CdHfRh4Zn2 (P4/mmm)

This crystal was built from MgHfRh4Zn2 (P4/mmm) by rearranging the Mg and Zn atoms into a pattern of space group P4/mmm, then replacing Mg by Cd.

r2SCAN: meta-GGA DFT (VASP), gave the structure
PBEsol: plane-wave DFT (GPAW), relaxed for itself
PET-MAD-S 1.6: machine-learned potential, relaxed for itself

Computing times, on virtual CPUs of a shared Intel Xeon server
Method | k-points | One run
r2SCAN (VASP) | 8×8×6 | not given
r2SCAN (GPAW) | 8×8×6 | 5.8 min on 8 CPUs
PBEsol (GPAW) | 8×8×6 | 3.9 min on 4 CPUs
MS-PBEl (VASP) | 8×8×6 | not given
LAK (VASP) | 8×8×6 | not given
PET-MAD-S 1.6 | n/a | under 1 s on 1 CPU
One run is the wall time to compute the 8-atom cell from scratch, at fixed geometry with those k-points, plus any analysis of its bands, orbitals and charges, which differs between methods.

The density of states is a broadened average over interpolated bands, and can be 20% or more from the value at the Fermi level itself.

Formation energy (eV/atom): r2SCAN gives −0.611, PBEsol gives −0.556, PET-MAD-S 1.6 gives −0.612
Volume per atom (Å³): r2SCAN gives 14.88, PBEsol gives 14.68, PET-MAD-S 1.6 gives 14.84
Bulk modulus (GPa): PET-MAD-S 1.6 gives 175
Density of states at E_F (states/eV per atom): r2SCAN gives 0.35, PBEsol gives 0.38

It has no band gap in r2SCAN, and the states at the Fermi level are mainly Rh d.

At 0 K, PET-MAD-S 1.6 finds no imaginary vibration in a supercell of 64 atoms.

The crystal is tetragonal (P4/mmm). Its primitive cell in POSCAR format:
CdHfRh4Zn2
1.0
4.385 0 0
0 4.385 0
0 0 6.1892
Zn Cd Rh Hf
2 1 4 1
Direct
0 0 0
0.5 0.5 0
0 0 0.5
0 0.5 0.2316
0 0.5 0.7684
0.5 0 0.2316
0.5 0 0.7684
0.5 0.5 0.5